Relaxed structures: Ti2CoNiSi2

Biaxial strain was applied to Ti2CoNiSi2 in the (0001) plane. Positive strain is tensile. The atoms and the rest of the lattice relaxed, so that the only stress is the imposed one.

Ti2CoNiSi2 (R3m), relaxed in r2SCAN+rVV10:
{"group": "R3m", "cell": {"a": 3.847, "c": 20.228}, "sites": [["Co", "3a", 0, 0, 0.5052], ["Ni", "3a", 0, 0, 0.9943], ["Si", "3a", 0, 0, 0.6195], ["Si", "3a", 0, 0, 0.8782], ["Ti", "3a", 0, 0, 0.1325], ["Ti", "3a", 0, 0, 0.3703]]}

Ti2CoNiSi2 (R3m), +1% biaxial strain in the (0001) plane, relaxed in r2SCAN:
{"group": "R3m", "cell": {"a": 3.892, "c": 20.066}, "sites": [["Co", "3a", 0, 0, 0.4954], ["Ni", "3a", 0, 0, 0.0053], ["Si", "3a", 0, 0, 0.1225], ["Si", "3a", 0, 0, 0.38], ["Ti", "3a", 0, 0, 0.6299], ["Ti", "3a", 0, 0, 0.8669]]}

Ti2CoNiSi2 (R3m), +1% biaxial strain in the (0001) plane, relaxed in PBEsol:
{"group": "R3m", "cell": {"a": 3.883, "c": 19.883}, "sites": [["Co", "3a", 0, 0, 0.4958], ["Ni", "3a", 0, 0, 0.0049], ["Si", "3a", 0, 0, 0.1233], ["Si", "3a", 0, 0, 0.3791], ["Ti", "3a", 0, 0, 0.6295], ["Ti", "3a", 0, 0, 0.8674]]}

Ti2CoNiSi2 (R3m), +1% biaxial strain in the (0001) plane, relaxed in r2SCAN+rVV10:
{"group": "R3m", "cell": {"a": 3.885, "c": 20.003}, "sites": [["Co", "3a", 0, 0, 0.4956], ["Ni", "3a", 0, 0, 0.0051], ["Si", "3a", 0, 0, 0.1225], ["Si", "3a", 0, 0, 0.3799], ["Ti", "3a", 0, 0, 0.6298], ["Ti", "3a", 0, 0, 0.8671]]}

Ti2CoNiSi2 (R3m), +2% biaxial strain in the (0001) plane, relaxed in r2SCAN:
{"group": "R3m", "cell": {"a": 3.931, "c": 19.852}, "sites": [["Co", "3a", 0, 0, 0.5038], ["Ni", "3a", 0, 0, 0.9953], ["Si", "3a", 0, 0, 0.6207], ["Si", "3a", 0, 0, 0.8768], ["Ti", "3a", 0, 0, 0.1335], ["Ti", "3a", 0, 0, 0.37]]}

Ti2CoNiSi2 (R3m), +2% biaxial strain in the (0001) plane, relaxed in PBEsol:
{"group": "R3m", "cell": {"a": 3.922, "c": 19.65}, "sites": [["Co", "3a", 0, 0, 0.4966], ["Ni", "3a", 0, 0, 0.0043], ["Si", "3a", 0, 0, 0.1242], ["Si", "3a", 0, 0, 0.3783], ["Ti", "3a", 0, 0, 0.6297], ["Ti", "3a", 0, 0, 0.8669]]}

Ti2CoNiSi2 (R3m), +2% biaxial strain in the (0001) plane, relaxed in r2SCAN+rVV10:
{"group": "R3m", "cell": {"a": 3.924, "c": 19.789}, "sites": [["Co", "3a", 0, 0, 0.5036], ["Ni", "3a", 0, 0, 0.9954], ["Si", "3a", 0, 0, 0.6208], ["Si", "3a", 0, 0, 0.8768], ["Ti", "3a", 0, 0, 0.1333], ["Ti", "3a", 0, 0, 0.3701]]}

Ti2CoNiSi2 (R3m), +3% biaxial strain in the (0001) plane, relaxed in r2SCAN:
{"group": "R3m", "cell": {"a": 3.969, "c": 19.634}, "sites": [["Co", "3a", 0, 0, 0.4967], ["Ni", "3a", 0, 0, 0.0043], ["Si", "3a", 0, 0, 0.1242], ["Si", "3a", 0, 0, 0.3784], ["Ti", "3a", 0, 0, 0.6302], ["Ti", "3a", 0, 0, 0.8661]]}

Ti2CoNiSi2 (R3m), +3% biaxial strain in the (0001) plane, relaxed in PBEsol:
{"group": "R3m", "cell": {"a": 3.96, "c": 19.385}, "sites": [["Co", "3a", 0, 0, 0.4971], ["Ni", "3a", 0, 0, 0.0039], ["Si", "3a", 0, 0, 0.1257], ["Si", "3a", 0, 0, 0.377], ["Ti", "3a", 0, 0, 0.63], ["Ti", "3a", 0, 0, 0.8663]]}

Ti2CoNiSi2 (R3m), +3% biaxial strain in the (0001) plane, relaxed in r2SCAN+rVV10:
{"group": "R3m", "cell": {"a": 3.962, "c": 19.566}, "sites": [["Co", "3a", 0, 0, 0.4969], ["Ni", "3a", 0, 0, 0.0042], ["Si", "3a", 0, 0, 0.1244], ["Si", "3a", 0, 0, 0.3782], ["Ti", "3a", 0, 0, 0.6301], ["Ti", "3a", 0, 0, 0.8663]]}

Ti2CoNiSi2 (R3m), +3% biaxial strain in the (0001) plane, other dimensions held, relaxed in r2SCAN:
{"group": "R3m", "cell": {"a": 3.969, "c": 20.293}, "sites": [["Co", "3a", 0, 0, 0.4951], ["Ni", "3a", 0, 0, 0.0055], ["Si", "3a", 0, 0, 0.1233], ["Si", "3a", 0, 0, 0.3796], ["Ti", "3a", 0, 0, 0.6306], ["Ti", "3a", 0, 0, 0.8659]]}

Ti2CoNiSi2 (R3m), +3% biaxial strain in the (0001) plane, other dimensions held, relaxed in PBEsol:
{"group": "R3m", "cell": {"a": 3.96, "c": 20.122}, "sites": [["Co", "3a", 0, 0, 0.4955], ["Ni", "3a", 0, 0, 0.005], ["Si", "3a", 0, 0, 0.1241], ["Si", "3a", 0, 0, 0.3787], ["Ti", "3a", 0, 0, 0.6302], ["Ti", "3a", 0, 0, 0.8664]]}

Ti2CoNiSi2 (R3m), +3% biaxial strain in the (0001) plane, other dimensions held, relaxed in r2SCAN+rVV10:
{"group": "R3m", "cell": {"a": 3.962, "c": 20.228}, "sites": [["Co", "3a", 0, 0, 0.4953], ["Ni", "3a", 0, 0, 0.0053], ["Si", "3a", 0, 0, 0.1233], ["Si", "3a", 0, 0, 0.3795], ["Ti", "3a", 0, 0, 0.6305], ["Ti", "3a", 0, 0, 0.8661]]}
